Relaxed structures: Hf2ZrTiO8

In Hf2ZrTiO8, every Zr atom was replaced by Ge or Ru. Each began in the structure of Hf2ZrTiO8, and the atoms and the lattice relaxed within its symmetry.

Hf2ZrTiO8 (Cmmm), relaxed in HSE06 (VASP):
{"group": "Cmmm", "cell": {"a": 6.735, "b": 6.738, "c": 6.312}, "sites": [["Hf", "4l", 0, 0.5, 0.2448], ["O", "4g", 0.2037, 0.5, 0], ["O", "4h", 0.1924, 0.5, 0.5], ["O", "8n", 0, 0.191, 0.2361], ["Ti", "2a", 0, 0, 0], ["Zr", "2d", 0, 0, 0.5]]}

Hf2ZrTiO8 (Cmmm), relaxed in N12 (VASP):
{"group": "Cmmm", "cell": {"a": 6.703, "b": 6.706, "c": 6.274}, "sites": [["Hf", "4l", 0, 0.5, 0.245], ["O", "4g", 0.203, 0.5, 0], ["O", "4h", 0.1925, 0.5, 0.5], ["O", "8n", 0, 0.1916, 0.2368], ["Ti", "2a", 0, 0, 0], ["Zr", "2d", 0, 0, 0.5]]}

Hf2GeTiO8 (Cmmm), relaxed in HSE06 (VASP):
{"group": "Cmmm", "cell": {"a": 6.526, "b": 6.625, "c": 6.155}, "sites": [["Ge", "2d", 0, 0, 0.5], ["Hf", "4l", 0, 0.5, 0.2521], ["O", "4g", 0.2035, 0.5, 0], ["O", "4h", 0.2103, 0.5, 0.5], ["O", "8n", 0, 0.185, 0.2568], ["Ti", "2a", 0, 0, 0]]}

Hf2GeTiO8 (Cmmm), relaxed in N12 (VASP):
{"group": "Cmmm", "cell": {"a": 6.503, "b": 6.59, "c": 6.129}, "sites": [["Ge", "2d", 0, 0, 0.5], ["Hf", "4l", 0, 0.5, 0.2517], ["O", "4g", 0.2025, 0.5, 0], ["O", "4h", 0.2096, 0.5, 0.5], ["O", "8n", 0, 0.1855, 0.2569], ["Ti", "2a", 0, 0, 0]]}

Hf2RuTiO8 (Cmmm), spin-polarized, relaxed in r2SCAN (VASP):
{"group": "Cmmm", "cell": {"a": 6.596, "b": 6.672, "c": 6.286}, "sites": [["Hf", "4l", 0, 0.5, 0.2479], ["O", "4g", 0.2013, 0.5, 0], ["O", "4h", 0.2036, 0.5, 0.5], ["O", "8n", 0, 0.1885, 0.2431], ["Ru", "2d", 0, 0, 0.5], ["Ti", "2a", 0, 0, 0]]}

Hf2RuTiO8 (Cmmm), spin-polarized, relaxed in N12 (VASP):
{"group": "Cmmm", "cell": {"a": 6.567, "b": 6.634, "c": 6.22}, "sites": [["Hf", "4l", 0, 0.5, 0.2482], ["O", "4g", 0.2011, 0.5, 0], ["O", "4h", 0.2029, 0.5, 0.5], ["O", "8n", 0, 0.1881, 0.244], ["Ru", "2d", 0, 0, 0.5], ["Ti", "2a", 0, 0, 0]]}

Hf2RuTiO8 (Cmmm), held on the lattice of Hf2ZrTiO8, spin-polarized, relaxed in HSE06 (VASP):
{"group": "Cmmm", "cell": {"a": 6.735, "b": 6.738, "c": 6.313}, "sites": [["Hf", "4l", 0, 0.5, 0.2477], ["O", "4g", 0.1998, 0.5, 0], ["O", "4h", 0.2044, 0.5, 0.5], ["O", "8n", 0, 0.1866, 0.243], ["Ru", "2d", 0, 0, 0.5], ["Ti", "2a", 0, 0, 0]]}

Hf2RuTiO8 (Cmmm), held on the lattice of Hf2ZrTiO8, spin-polarized, relaxed in PBEsol (VASP):
{"group": "Cmmm", "cell": {"a": 6.737, "b": 6.738, "c": 6.303}, "sites": [["Hf", "4l", 0, 0.5, 0.2486], ["O", "4i", 0, 0.3, 0], ["O", "4j", 0, 0.2968, 0.5], ["O", "8o", 0.1867, 0, 0.2448], ["Ru", "2d", 0, 0, 0.5], ["Ti", "2a", 0, 0, 0]]}

Hf2RuTiO8 (Cmmm), held on the lattice of Hf2ZrTiO8, spin-polarized, relaxed in r2SCAN (VASP):
{"group": "Cmmm", "cell": {"a": 6.749, "b": 6.751, "c": 6.328}, "sites": [["Hf", "4l", 0, 0.5, 0.2476], ["O", "4g", 0.1995, 0.5, 0], ["O", "4h", 0.2038, 0.5, 0.5], ["O", "8n", 0, 0.1879, 0.2425], ["Ru", "2d", 0, 0, 0.5], ["Ti", "2a", 0, 0, 0]]}

Hf2RuTiO8 (Cmmm), held on the lattice of Hf2ZrTiO8, spin-polarized, relaxed in N12 (VASP):
{"group": "Cmmm", "cell": {"a": 6.703, "b": 6.706, "c": 6.274}, "sites": [["Hf", "4l", 0, 0.5, 0.248], ["O", "4g", 0.1992, 0.5, 0], ["O", "4h", 0.2027, 0.5, 0.5], ["O", "8n", 0, 0.1873, 0.2436], ["Ru", "2d", 0, 0, 0.5], ["Ti", "2a", 0, 0, 0]]}
